Relaxed structures: BaFe2Al9

One point defect at a time was put into BaFe2Al9: Al vacancy (10-fold site); Fe vacancy. The perfect cell has 24 atoms. Its lattice was held, and the atoms relaxed.

BaFe2Al9 (P6/mmm), relaxed in PBE (CP2K):
{"group": "P6/mmm", "cell": {"a": 8.004, "c": 3.957}, "sites": [["Al", "3f", 0, 0.5, 0], ["Al", "6m", 0.2168, 0.4336, 0.5], ["Ba", "1a", 0, 0, 0], ["Fe", "2c", "1/3", "2/3", 0]]}

A neutral Al vacancy (10-fold site) in BaFe2Al9 (P6/mmm), 24-atom cell, relaxed in PBEsol (GPAW):
{"group": "Amm2", "cell": {"a": 7.834, "b": 7.953, "c": 13.774}, "sites": [["Al", "2a", 0, 0, 0.783], ["Al", "2b", 0.5, 0, 0.2161], ["Al", "2b", 0.5, 0, 0.7839], ["Al", "4c", 0.257, 0, 0.5012], ["Al", "4d", 0, 0.1664, 0.6057], ["Al", "4d", 0, 0.1731, 0.3901], ["Al", "4e", 0.5, 0.1739, 0.3909], ["Al", "4e", 0.5, 0.1748, 0.6102], ["Al", "8f", 0.2496, 0.2476, 0.2494], ["Ba", "4c", 0.2509, 0, 0.9996], ["Fe", "4c", 0.2471, 0, 0.3362], ["Fe", "4c", 0.2477, 0, 0.6677]]}

A neutral Fe vacancy in BaFe2Al9 (P6/mmm), 24-atom cell, relaxed in PBEsol (GPAW):
{"group": "P-6m2", "cell": {"a": 7.953, "c": 7.834}, "sites": [["Al", "3j", 0.5069, 0.0137, 0], ["Al", "3k", 0.0015, 0.5008, 0.5], ["Al", "6n", 0.217, 0.4339, 0.2437], ["Al", "6n", 0.4281, 0.214, 0.2556], ["Ba", "1a", 0, 0, 0], ["Ba", "1b", 0, 0, 0.5], ["Fe", "1c", "1/3", "2/3", 0], ["Fe", "1d", "1/3", "2/3", 0.5], ["Fe", "1f", "2/3", "1/3", 0.5]]}

A neutral Fe vacancy in BaFe2Al9 (P6/mmm), 24-atom cell, relaxed in PBE (CP2K):
{"group": "P-6m2", "cell": {"a": 8.004, "c": 7.914}, "sites": [["Al", "3j", 0.507, 0.0139, 0], ["Al", "3k", 0.0013, 0.5007, 0.5], ["Al", "6n", 0.2174, 0.4349, 0.2436], ["Al", "6n", 0.4297, 0.2149, 0.255], ["Ba", "1a", 0, 0, 0], ["Ba", "1b", 0, 0, 0.5], ["Fe", "1c", "1/3", "2/3", 0], ["Fe", "1d", "1/3", "2/3", 0.5], ["Fe", "1f", "2/3", "1/3", 0.5]]}
